Al7CCl12 (R-3)

This crystal was built from Ga7CCl12 (R3; itself made from Sc7CBr12 by substitution) by replacing Ga by Al.

The geometry is from PBE (VASP, 520 eV cutoff) under symmetry constraints. Values from the machine-learned potential PET-MAD-S 1.6 follow a separate relaxation.

Computing times, on virtual CPUs of a shared server
Method | k-points | One run
PBE (VASP) | 4×4×4 | 2.5 min on 4 CPUs
PET-MAD-S 1.6 | n/a | under 1 s on 1 CPU
One run is the wall time to compute the 20-atom cell from scratch, at fixed geometry with those k-points, plus any analysis of its bands, orbitals and charges, which differs between methods.

A machine-learned potential finds that this structure, once disturbed, distorts and gains at least 241 meV per atom. The density of states is a broadened average over interpolated bands, and can be 20% or more from the value at the Fermi level itself. The orbitals' densities at the program's own Fermi level add up to more than the PBE density of states. Two such values in three are over 10% too low, and some by half. The formation energy's elemental references include diamond-cubic C.

{"space_group": "R-3 (No. 148, hexagonal axes)", "abc_angstrom": [13.33, 13.33, 8.612], "angles": [90, 90, 120], "sites": [["C", "3a", 0, 0, 0], ["Cl", "18f", 0.3576, 0.0802, 0.0826], ["Cl", "18f", 0.0271, 0.1557, 0.3433], ["Al", "3b", 0, 0, 0.5], ["Al", "18f", 0.1794, 0.0803, 0.1109]]}

At 0 K, PET-MAD-S 1.6 finds it unstable against strain.

Property | PBE | PET-MAD-S 1.6
Formation energy (eV/atom) | −0.877 | −1.061
Volume per atom (Å³) | 22.09 | 21.34
Density of states within 0.4 eV of E_F (states/eV per atom) | 0.18 | n/a

It has no band gap in PBE, and the states at the Fermi level are mainly Cl p, Al s and Al p.